Relaxed structures: MnCoO4

Films of MnCoO4 with (110) faces were cut to different thicknesses. Each has the bulk's composition, and bare surfaces. Indices refer to the conventional cell of the ordered crystal (Imma). On the cubic axes of the simpler crystal in which Mn and Co aren't told apart, (110) is of the type {100}. The in-plane lattice was held at the bulk's, and all atoms relaxed.

The (110) surface of MnCoO4 (Imma), 4.0 Å film, spin-polarized, relaxed in r2SCAN (doubtful):
12
Lattice="5.6057 0.0043 0 -0.0838 5.6051 0 0 0 15.259" pbc="T T F"
O 0.004 0.241 6.512
O -0.032 2.571 6.54
Co 1.326 1.368 6.704
O 2.747 2.635 6.668
O 2.768 0.161 6.753
Mn 4.309 1.407 6.822
Mn 2.705 2.986 8.437
O 1.483 1.425 8.506
Co 2.713 0.002 8.555
O 3.957 1.444 8.591
O 1.523 4.268 8.747
O 3.853 4.269 8.719

The (110) surface of MnCoO4 (Imma), 4.0 Å film, spin-polarized, relaxed in PBEsol:
12
Lattice="5.5802 0.0003 0 -0.0873 5.5795 0 0 0 15.259" pbc="T T F"
O 5.496 2.523 6.529
O 5.541 0.214 6.616
O 2.779 2.627 6.57
O 2.771 0.221 6.724
Co 1.322 1.399 6.707
Mn 4.312 1.356 6.97
Mn 2.648 2.993 8.289
O 1.538 1.435 8.535
Co 2.739 0.004 8.552
O 1.488 4.204 8.643
O 3.944 1.48 8.689
O 3.797 4.195 8.73

The (110) surface of MnCoO4 (Imma), 6.0 Å film, spin-polarized, relaxed in r2SCAN:
18
Lattice="5.6057 0.0043 0 -0.0838 5.6051 0 0 0 17.2473" pbc="T T F"
O 5.565 0.225 6.427
O 5.548 2.568 6.385
Co 1.239 1.377 6.716
Mn 4.196 1.421 6.714
O 2.68 2.633 6.737
O 2.707 0.174 6.765
O 4.029 1.452 8.505
Co 2.765 0.039 8.624
Mn 2.723 2.842 8.624
O 3.935 4.282 8.568
O 1.512 1.401 8.679
O 1.417 4.232 8.742
O 2.767 3.05 10.51
Mn 1.251 4.263 10.533
Co 4.207 4.307 10.531
O 2.74 5.509 10.483
O 5.488 5.463 10.82
O 5.504 3.12 10.862

The (110) surface of MnCoO4 (Imma), 6.0 Å film, spin-polarized, relaxed in PBEsol (doubtful):
18
Lattice="5.5802 0.0003 0 -0.0873 5.5795 0 0 0 17.2473" pbc="T T F"
O 5.518 0.206 6.549
O 5.502 2.503 6.452
O 2.722 0.186 6.719
Co 1.277 1.368 6.689
O 2.729 2.576 6.718
Mn 4.22 1.363 6.817
Co 2.753 0.037 8.624
O 1.52 1.425 8.636
O 4.011 1.43 8.59
Mn 2.709 2.827 8.624
O 3.898 4.229 8.612
O 1.406 4.223 8.657
Mn 1.198 4.29 10.43
O 2.689 3.078 10.529
O 2.696 5.467 10.528
Co 4.141 4.286 10.559
O 5.48 5.448 10.699
O 5.496 3.151 10.795

The (110) surface of MnCoO4 (Imma), 8.0 Å film, spin-polarized, relaxed in r2SCAN (doubtful):
24
Lattice="5.6057 0.0043 0 -0.0838 5.6051 0 0 0 19.2355" pbc="T T F"
O 0.027 0.228 6.382
O -0.036 2.581 6.483
Co 1.292 1.343 6.662
Mn 4.224 1.46 6.736
O 2.715 2.629 6.694
O 2.779 0.164 6.775
O 4.029 1.474 8.525
O 1.537 1.377 8.607
Mn 2.704 2.879 8.614
Co 2.76 0.073 8.654
O 1.429 4.247 8.746
O 3.928 4.289 8.71
O 2.708 2.988 10.49
O 2.711 5.488 10.525
O 5.442 3.056 10.629
Mn 1.319 4.242 10.622
Co 4.119 4.258 10.582
O 5.5 5.549 10.71
Mn 5.566 0.138 12.499
O 1.069 4.249 12.542
O 4.209 4.278 12.461
Co 5.412 2.81 12.574
O 1.065 1.497 12.752
O 4.317 1.527 12.853

The (110) surface of MnCoO4 (Imma), 8.0 Å film, spin-polarized, relaxed in PBEsol (doubtful):
24
Lattice="5.5802 0.0003 0 -0.0873 5.5795 0 0 0 19.2355" pbc="T T F"
O 5.487 2.488 6.55
O 5.538 0.197 6.607
O 2.787 0.193 6.697
Co 1.324 1.371 6.706
O 2.781 2.579 6.757
Mn 4.279 1.33 6.971
O 1.509 1.398 8.503
Co 2.779 0.057 8.614
Mn 2.707 2.875 8.62
O 4.044 1.448 8.69
O 1.446 4.224 8.716
O 3.938 4.25 8.762
O 2.691 2.999 10.52
O 2.677 5.491 10.473
O 5.454 5.554 10.545
Mn 1.322 4.239 10.616
Co 4.083 4.267 10.622
O 5.443 3.019 10.732
Mn 5.42 0.208 12.264
Co 5.419 2.833 12.53
O 1.024 4.308 12.478
O 4.219 4.277 12.538
O 4.266 1.448 12.629
O 0.978 1.433 12.686
